Relaxed structures: Si3N4

A uniaxial stress strained Si3N4 along [1-100]. Positive strain is tensile. The atoms and the rest of the lattice relaxed, so that the only stress is the imposed one.

Si3N4 (P31c), +0.5% uniaxial strain along [1-100], relaxed in PBEsol (VASP):
{"group": "Cc", "cell": {"a": 7.762, "b": 13.53, "c": 5.629, "beta": 90.04}, "sites": [["N", "4a", 0.0002, 0.3333, 0.36], ["N", "4a", 0.133, 0.4775, 0.0314], ["N", "4a", 0.1495, 0.1947, 0.031], ["N", "4a", 0.2175, 0.172, 0.5305], ["N", "4a", 0.3169, 0.0024, 0.7652], ["N", "4a", 0.3384, 0.3426, 0.2648], ["N", "4a", 0.3445, 0.3403, 0.7652], ["N", "4a", 0.4997, 0.5, 0.5104], ["Si", "4a", 0.0295, 0.4584, 0.3045], ["Si", "4a", 0.1736, 0.2559, 0.3036], ["Si", "4a", 0.2104, 0.0432, 0.511], ["Si", "4a", 0.2972, 0.2148, 0.8036], ["Si", "4a", 0.3301, 0.4163, 0.0111], ["Si", "4a", 0.4593, 0.3736, 0.5114]]}

Si3N4 (P31c), +1% uniaxial strain along [1-100], relaxed in PBEsol (VASP):
{"group": "Cc", "cell": {"a": 7.751, "b": 13.597, "c": 5.624, "beta": 90.09}, "sites": [["N", "4a", 0.0006, 0.3331, 0.3595], ["N", "4a", 0.1328, 0.4776, 0.0319], ["N", "4a", 0.1497, 0.1945, 0.0308], ["N", "4a", 0.2178, 0.172, 0.5298], ["N", "4a", 0.3166, 0.003, 0.7662], ["N", "4a", 0.3385, 0.3427, 0.2646], ["N", "4a", 0.3444, 0.3402, 0.7653], ["N", "4a", 0.4993, 0.5, 0.5105], ["Si", "4a", 0.0294, 0.4579, 0.3052], ["Si", "4a", 0.174, 0.2559, 0.3032], ["Si", "4a", 0.2103, 0.0435, 0.5112], ["Si", "4a", 0.2974, 0.215, 0.8032], ["Si", "4a", 0.3298, 0.4163, 0.0109], ["Si", "4a", 0.4594, 0.3739, 0.5115]]}

Si3N4 (P31c), +1.5% uniaxial strain along [1-100], relaxed in PBEsol (VASP):
{"group": "Cc", "cell": {"a": 7.739, "b": 13.665, "c": 5.619, "beta": 90.14}, "sites": [["N", "4a", 0.0008, 0.3332, 0.359], ["N", "4a", 0.1327, 0.4777, 0.0321], ["N", "4a", 0.1497, 0.1945, 0.0308], ["N", "4a", 0.2179, 0.1719, 0.5293], ["N", "4a", 0.3164, 0.0033, 0.7663], ["N", "4a", 0.3383, 0.3431, 0.2649], ["N", "4a", 0.3445, 0.34, 0.7657], ["N", "4a", 0.4991, 0.5, 0.0105], ["Si", "4a", 0.0295, 0.4576, 0.3056], ["Si", "4a", 0.1742, 0.256, 0.303], ["Si", "4a", 0.2102, 0.0438, 0.5109], ["Si", "4a", 0.2974, 0.2152, 0.803], ["Si", "4a", 0.3296, 0.4163, 0.0109], ["Si", "4a", 0.4596, 0.3742, 0.5119]]}

Si3N4 (P31c), +1.5% uniaxial strain along [1-100], other dimensions held, relaxed in PBEsol (VASP):
{"group": "Cc", "cell": {"a": 7.773, "b": 13.665, "c": 5.633, "beta": 90.0}, "sites": [["N", "4a", 0.0005, 0.3332, 0.3584], ["N", "4a", 0.1326, 0.4776, 0.0315], ["N", "4a", 0.1496, 0.1947, 0.0306], ["N", "4a", 0.218, 0.172, 0.5294], ["N", "4a", 0.3163, 0.0034, 0.7666], ["N", "4a", 0.3379, 0.3432, 0.2653], ["N", "4a", 0.3452, 0.34, 0.7661], ["N", "4a", 0.4993, 0.5, 0.5108], ["Si", "4a", 0.0293, 0.4577, 0.3051], ["Si", "4a", 0.174, 0.256, 0.303], ["Si", "4a", 0.2102, 0.0437, 0.5114], ["Si", "4a", 0.2976, 0.2151, 0.8029], ["Si", "4a", 0.3297, 0.4164, 0.0111], ["Si", "4a", 0.4597, 0.3739, 0.5117]]}
